C14H4Se12 (P-1)

C14H4Se12 was derived from C14H4S12 (P-1) by replacing S by Se.

Method
Structure relaxed by r2SCAN+D3(BJ) in our DFT code. Also run on that structure: G0W0@r2SCAN (VASP).

Computing times, on virtual CPUs of a shared AMD EPYC server
Method | k-points | One run
r2SCAN+D3(BJ) (our DFT code) | 5×5×3 | 4.5 min on 4 CPUs
r2SCAN+D3(BJ) (VASP) | 5×5×3 | not given
MS0 (VASP) | 5×5×3 | not given
r2SCAN+rVV10 (VASP) | 5×5×3 | not given
HSEsol+SOC (our DFT code) | 3×3×2 | 4.6 min on 16 CPUs
HSE06+D3(BJ) (VASP) | 3×3×2 | not given
G0W0@r2SCAN (VASP) | 2×2×1 | not given
evGW0@PBEsol (VASP) | 2×2×1 | not given
One run is the wall time to compute the 30-atom cell from scratch, at fixed geometry with those k-points, plus any analysis of its bands, orbitals and charges, which differs between methods. Semilocal runs correct the energies, forces and stresses of HSEsol+SOC (our DFT code) for a coarse k-mesh, and a single run's time leaves them out.

The G0W0@r2SCAN gap is rough, as its basis and k-mesh aren't fully converged. The formation energy's elemental references include diamond-cubic C.

Structure
Triclinic, P-1 (No. 2), with a = 6.444 Å, b = 6.581 Å, c = 12.877 Å, α = 97.8°, β = 103.9°, γ = 98.2°
H 2i (0.290, 0.321, 0.6001), 2i (0.264, 0.652, 0.5312)
C 2i (0.241, 0.325, 0.5138), 2i (0.324, 0.143, 0.3160), 2i (0.601, 0.151, 0.1811), 2i (0.731, 0.101, 0.1186), 2i (0.002, 0.910, 0.0186), 2i (0.228, 0.503, 0.4773), 2i (0.312, 0.323, 0.2794)
Se 2i (0.186, 0.060, 0.4223), 2i (0.480, 0.023, 0.7233), 2i (0.828, 0.278, 0.0272), 2i (0.163, 0.156, 0.8834), 2i (0.149, 0.518, 0.3267), 2i (0.492, 0.406, 0.1896)

Properties
Property | r2SCAN+D3(BJ) | G0W0@r2SCAN
Band gap (eV) | 0.96 | 2.27
Formation energy (eV/atom) | 0.455 | n/a
Volume per atom (Å³) | 17.21 | n/a
Harmonic-mean electron mass (m_e) | 2.245 | n/a

In r2SCAN+D3(BJ) the gap is indirect; the valence edge is mainly Se p and C p; the conduction edge is mainly Se p and C p. The self-consistent evGW0@PBEsol in the program VASP gives a band gap of 2.21 eV. r2SCAN+rVV10 in our DFT code has no result, as its relaxation didn't settle in 14 steps. The hybrid HSE06+D3(BJ) in our DFT code has no result, as its relaxation didn't settle in 14 steps.

Stability
In r2SCAN+D3(BJ) it is unstable against its elements.